Relaxed structures: In3GaSe3S

Biaxial strain was applied to a sheet of In3GaSe3S in its plane. Positive strain is tensile. Only the atoms relaxed in the strained cells.

A sheet of In3GaSe3S, relaxed in PBE (GPAW):
8
Lattice="6.8733 0 0 0 3.9623 0 0 0 18.2793" pbc="T T F"
Se 3.452 1.981 6.482
S 0.096 0 6.569
In 5.817 1.981 7.68
In 2.312 0 7.85
Ga 2.314 0 10.519
In 5.82 1.981 10.474
Se 3.407 1.981 11.653
Se 0.156 0 11.784

A sheet of In3GaSe3S, -2.4% biaxial strain in its plane, relaxed in PBE (GPAW):
8
Lattice="6.7083 0 0 0 3.8673 0 0 0 18.2793" pbc="T T F"
Se 3.356 1.934 6.437
S 0.104 0 6.517
In 5.674 1.934 7.667
In 2.258 0 7.87
Ga 2.258 0 10.537
In 5.683 1.934 10.454
Se 3.338 1.934 11.702
Se 0.141 0 11.828

A sheet of In3GaSe3S, -1.2% biaxial strain in its plane, relaxed in PBE (GPAW):
8
Lattice="6.7908 0 0 0 3.9149 0 0 0 18.2793" pbc="T T F"
S 0.1 0 6.543
Se 3.404 1.957 6.459
In 5.745 1.957 7.674
In 2.285 0 7.86
Ga 2.286 0 10.528
In 5.751 1.957 10.464
Se 3.372 1.957 11.677
Se 0.149 0 11.806

A sheet of In3GaSe3S, +1.2% biaxial strain in its plane, relaxed in PBE (GPAW):
8
Lattice="6.9557 0 0 0 4.01 0 0 0 18.2793" pbc="T T F"
Se 3.498 2.005 6.505
S 0.092 0 6.596
In 5.888 2.005 7.685
In 2.338 0 7.841
Ga 2.342 0 10.511
In 5.888 2.005 10.484
Se 3.444 2.005 11.628
Se 0.163 0 11.762

A sheet of In3GaSe3S, +2.4% biaxial strain in its plane, relaxed in PBE (GPAW):
8
Lattice="7.0382 0 0 0 4.0575 0 0 0 18.2793" pbc="T T F"
Se 3.544 2.029 6.528
S 0.089 0 6.623
In 5.959 2.029 7.69
In 2.365 0 7.832
Ga 2.371 0 10.503
In 5.957 2.029 10.492
Se 3.481 2.029 11.604
Se 0.17 0 11.739
